Mg16La6CrCd6 (Fm-3m)

The starting structure is that of Mg22La6Al (Fm-3m), with Al replaced by Cr, and the Mg on one of its sites replaced by Cd.

Method
VASP relaxed the atoms and the lattice in PBE, with PBE PAW potentials (Mg, Cr_pv, Cd, La), a 520 eV cutoff, Gaussian smearing of 0.1 eV and 3×3×3 k-points along the computed cell's own vectors. The spins are collinear and spin–orbit coupling is left out, so no moment has an orbital part. An atom's moment is the part within a sphere round it, so the atoms' moments needn't add up to the cell's. In a test, such moments on V to Ni lay typically 0.2 to 0.4 μB from measured ordered moments.

Computing times, on virtual CPUs of a shared server
Method | k-points | Work | Runs | Total CPU time
PBE (VASP) | 3×3×3 | 1 cell of 29 atoms, relaxed | 2 | 1.7 h
A total includes any relaxation, mostly from another method's geometry, and further runs for band edges, spin states, other properties or references, whose cells and meshes can differ.

The PBE formation energy is against the pure elements, each relaxed by the same method, and has no fitted corrections. In a test on known compounds, such values lay typically 0.05 eV per atom from measured enthalpies, and over 0.18 in one case of ten. It doesn't show whether the crystal is stable against other compounds.

Results
Property | Method and value
Net spin moment of the 29-atom cell | PBE gives 3.48 μB
Formation energy | PBE gives −0.163 eV/atom
Volume | PBE gives 25.37 Å³ per atom

In PBE the state given has parallel spins, and no gap or one of under 0.1 eV. Its spins started with sizes of 3 μB on Cr. The crystal was relaxed from a start with parallel spins. No other order was tried, so the true one is left open. The relaxation kept the symmetry of the atoms and their starting spins. Any distortions of under 0.02 Å were then averaged out.

Structure
The crystal is cubic (Fm-3m). Its 29-atom cell in JSON:
{"lattice_angstrom": [[0.0, 7.165, 7.165], [7.165, 0.0, 7.165], [7.165, 7.165, 0.0]], "species": ["Mg", "Mg", "Mg", "Mg", "Mg", "Mg", "Mg", "Mg", "Mg", "Mg", "Mg", "Mg", "Mg", "Mg", "Mg", "Mg", "Cr", "Cd", "Cd", "Cd", "Cd", "Cd", "Cd", "La", "La", "La", "La", "La", "La"], "fractional": [[0.8494, 0.3835, 0.3835], [0.8285, 0.8285, 0.8285], [0.3835, 0.3835, 0.3835], [0.4854, 0.1715, 0.1715], [0.3835, 0.3835, 0.8494], [0.8285, 0.5146, 0.8285], [0.8285, 0.8285, 0.5146], [0.6165, 0.6165, 0.1506], [0.1506, 0.6165, 0.6165], [0.1715, 0.1715, 0.4854], [0.3835, 0.8494, 0.3835], [0.6165, 0.6165, 0.6165], [0.1715, 0.4854, 0.1715], [0.6165, 0.1506, 0.6165], [0.5146, 0.8285, 0.8285], [0.1715, 0.1715, 0.1715], [0.5, 0.5, 0.5], [0.0, 0.0, 0.5], [0.5, 0.5, 0.0], [0.0, 0.5, 0.0], [0.0, 0.5, 0.5], [0.5, 0.0, 0.0], [0.5, 0.0, 0.5], [0.7973, 0.2027, 0.2027], [0.7973, 0.2027, 0.7973], [0.2027, 0.2027, 0.7973], [0.2027, 0.7973, 0.7973], [0.7973, 0.7973, 0.2027], [0.2027, 0.7973, 0.2027]]}

Spin moments in μB, in the same order of atoms:
PBE: 0.00 0.00 0.00 0.00 0.00 0.00 0.00 0.00 0.00 0.00 0.00 0.00 0.00 0.00 0.00 0.00 3.66 0.00 0.00 0.00 0.00 0.00 0.00 −0.03 −0.03 −0.03 −0.03 −0.03 −0.03